Relaxed structures: K2LaYO4

In K2LaYO4, a fraction x of the K atoms was replaced by Rb. Every composition used one cell of 8 atoms with 2 of these sites, and the atoms and the lattice relaxed.

K2LaYO4 (P2/m), relaxed in LDA (our DFT code):
{"group": "P2/m", "cell": {"a": 6.129, "b": 3.526, "c": 6.379, "beta": 108.66}, "sites": [["K", "1a", 0, 0, 0], ["K", "1e", 0.5, 0.5, 0], ["La", "1f", 0, 0.5, 0.5], ["O", "2m", 0.246, 0, 0.6929], ["O", "2n", 0.2816, 0.5, 0.3095], ["Y", "1g", 0.5, 0, 0.5]]}

K2LaYO4 (P2/m), relaxed in CAM-B3LYP (our DFT code):
{"group": "P2/m", "cell": {"a": 6.234, "b": 3.592, "c": 6.559, "beta": 108.49}, "sites": [["K", "1a", 0, 0, 0], ["K", "1e", 0.5, 0.5, 0], ["La", "1f", 0, 0.5, 0.5], ["O", "2m", 0.2446, 0, 0.6896], ["O", "2n", 0.2824, 0.5, 0.3122], ["Y", "1g", 0.5, 0, 0.5]]}

K2LaYO4 (P2/m), relaxed in WC (SIESTA):
{"group": "P2/m", "cell": {"a": 6.193, "b": 3.567, "c": 6.475, "beta": 108.59}, "sites": [["K", "1a", 0, 0, 0], ["K", "1e", 0.5, 0.5, 0], ["La", "1f", 0, 0.5, 0.5], ["O", "2m", 0.2452, 0, 0.6924], ["O", "2n", 0.2815, 0.5, 0.3098], ["Y", "1g", 0.5, 0, 0.5]]}

RbKLaYO4 (P2/m), relaxed in PBEsol (VASP):
{"group": "P2/m", "cell": {"a": 6.204, "b": 3.569, "c": 6.635, "beta": 107.97}, "sites": [["K", "1e", 0.5, 0.5, 0], ["La", "1f", 0, 0.5, 0.5], ["O", "2m", 0.2435, 0, 0.6867], ["O", "2n", 0.2854, 0.5, 0.3183], ["Rb", "1a", 0, 0, 0], ["Y", "1g", 0.5, 0, 0.5]]}

RbKLaYO4 (P2/m), relaxed in r2SCAN (our DFT code):
{"group": "P2/m", "cell": {"a": 6.245, "b": 3.591, "c": 6.688, "beta": 107.93}, "sites": [["K", "1e", 0.5, 0.5, 0], ["La", "1f", 0, 0.5, 0.5], ["O", "2m", 0.2442, 0, 0.6872], ["O", "2n", 0.2859, 0.5, 0.3183], ["Rb", "1a", 0, 0, 0], ["Y", "1g", 0.5, 0, 0.5]]}

RbKLaYO4 (P2/m), relaxed in LDA (our DFT code):
{"group": "P2/m", "cell": {"a": 6.15, "b": 3.534, "c": 6.518, "beta": 108.1}, "sites": [["K", "1e", 0.5, 0.5, 0], ["La", "1f", 0, 0.5, 0.5], ["O", "2m", 0.2451, 0, 0.6893], ["O", "2n", 0.2854, 0.5, 0.3165], ["Rb", "1a", 0, 0, 0], ["Y", "1g", 0.5, 0, 0.5]]}

RbKLaYO4 (P2/m), relaxed in CAM-B3LYP (our DFT code):
{"group": "P2/m", "cell": {"a": 6.256, "b": 3.602, "c": 6.705, "beta": 107.96}, "sites": [["K", "1e", 0.5, 0.5, 0], ["La", "1f", 0, 0.5, 0.5], ["O", "2m", 0.2435, 0, 0.6859], ["O", "2n", 0.286, 0.5, 0.319], ["Rb", "1a", 0, 0, 0], ["Y", "1g", 0.5, 0, 0.5]]}

RbKLaYO4 (P2/m), relaxed in WC (SIESTA):
{"group": "P2/m", "cell": {"a": 6.212, "b": 3.577, "c": 6.604, "beta": 108.1}, "sites": [["K", "1e", 0.5, 0.5, 0], ["La", "1f", 0, 0.5, 0.5], ["O", "2m", 0.2444, 0, 0.6891], ["O", "2n", 0.2849, 0.5, 0.3162], ["Rb", "1a", 0, 0, 0], ["Y", "1g", 0.5, 0, 0.5]]}

Rb2LaYO4 (P2/m), relaxed in LDA (our DFT code):
{"group": "P2/m", "cell": {"a": 6.163, "b": 3.548, "c": 6.679, "beta": 107.89}, "sites": [["La", "1f", 0, 0.5, 0.5], ["O", "2m", 0.2422, 0, 0.6819], ["O", "2n", 0.2852, 0.5, 0.3202], ["Rb", "1a", 0, 0, 0], ["Rb", "1e", 0.5, 0.5, 0], ["Y", "1g", 0.5, 0, 0.5]]}

Rb2LaYO4 (P2/m), relaxed in CAM-B3LYP (our DFT code):
{"group": "P2/m", "cell": {"a": 6.274, "b": 3.617, "c": 6.869, "beta": 107.74}, "sites": [["La", "1f", 0, 0.5, 0.5], ["O", "2m", 0.2409, 0, 0.6788], ["O", "2n", 0.2859, 0.5, 0.3226], ["Rb", "1a", 0, 0, 0], ["Rb", "1e", 0.5, 0.5, 0], ["Y", "1g", 0.5, 0, 0.5]]}
